Crystal record: K4CdMn3F12 (Cmmm)

The starting structure is that of K4MgCu3F12 (Cmmm), with Cu replaced by Mn, and Mg replaced by Cd.

Method
VASP relaxed the atoms and the lattice in PBE+U, with PBE PAW potentials (F, K_sv, Mn_pv, Cd), a 520 eV cutoff, Gaussian smearing of 0.05 eV, U = 3.9 eV on Mn d and 3×3×5 k-points along the computed cell's own vectors. r2SCAN was run once at that geometry, with no U, from the same starting spins. The spins are collinear and spin–orbit coupling is left out, so no moment has an orbital part. An atom's moment is the part within a sphere round it, so the atoms' moments needn't add up to the cell's. In a test, such moments on V to Ni lay typically 0.2 to 0.4 μB from measured ordered moments. In a test, a search of spin orders like the one below ended with antiparallel spins for three in four known antiferromagnets, and with parallel ones for seven in eight ferromagnets.

Computing times, on virtual CPUs of a shared server
Method | k-points | Work | Runs | Total CPU time
PBE+U (VASP) | 3×3×5 | 1 cell of 20 atoms, relaxed | 6 | 2.5 h
r2SCAN (VASP) | 3×3×5 | 1 cell of 20 atoms, fixed geometry | 1 | 66 min
A total includes any relaxation, mostly from another method's geometry, and further runs for band edges, spin states, other properties or references, whose cells and meshes can differ.

A machine-learned potential finds that the relaxed structure, once disturbed, distorts and gains about 8 meV per atom or more. The PBE+U formation energy is against the pure elements, each relaxed by the same method but with no U on Mn. It includes the fitted corrections of Wang et al. (2021) that the Materials Project uses: −0.462 eV for each F and −1.668 eV for each Mn. In a test on known compounds, such values lay typically 0.05 eV per atom from measured enthalpies, and over 0.18 in one case of ten. It doesn't show whether the crystal is stable against other compounds.

Results
Net spin moment of the 20-atom cell: PBE+U gives 5.00 μB, r2SCAN gives 4.99 μB
Formation energy: PBE+U gives −2.946 eV/atom
Volume: PBE+U gives 16.09 Å³ per atom

In PBE+U the state given has antiparallel spins that don't cancel, and a gap at the computed k-points. Its spins started with sizes of 5 μB on Mn. The crystal was first relaxed from a start with parallel spins, and two other patterns of signs were then tried at that geometry. The lower lay 7 meV per atom of Mn below the first state, so it was relaxed in its turn and is the one given. The first had parallel spins, with a net moment of 15.00 μB for this cell. So small a difference leaves the true order open. The relaxation kept the symmetry of the atoms and their starting spins. Any distortions of under 0.02 Å were then averaged out.

Structure
The crystal is orthorhombic (Cmmm). Its 20-atom cell in fractional coordinates:
a, b, c = 9.64, 9.64, 4.327 Å; α, β, γ = 90°, 90°, 126.83°
F 0.2584 0.2584 0
F 0 0.5 0
F 0.7416 0.7416 0
F 0.5 0 0
F 0.6246 0.3754 0
F 0.3754 0.6246 0
F 0.1307 0.8693 0
F 0.8693 0.1307 0
F 0.5 0.5 0.5
F 0.2545 0.7455 0.5
F 0 0 0.5
F 0.7455 0.2545 0.5
K 0.873 0.6188 0.5
K 0.6188 0.873 0.5
K 0.3812 0.127 0.5
K 0.127 0.3812 0.5
Mn 0.7476 0.2524 0
Mn 0.5 0.5 0
Mn 0.2524 0.7476 0
Cd 0 0 0

Spin moments in μB, in the same order of atoms:
PBE+U: 0.02 0.00 0.02 0.00 0.04 0.00 −0.02 0.02 0.04 −0.04 0.00 0.04 0.00 0.00 0.00 0.00 4.67 4.67 −4.67 0.01
r2SCAN: 0.03 0.00 0.03 0.00 0.05 0.00 −0.03 0.03 0.05 −0.05 0.00 0.05 0.00 0.00 0.00 0.00 4.62 4.61 −4.61 0.01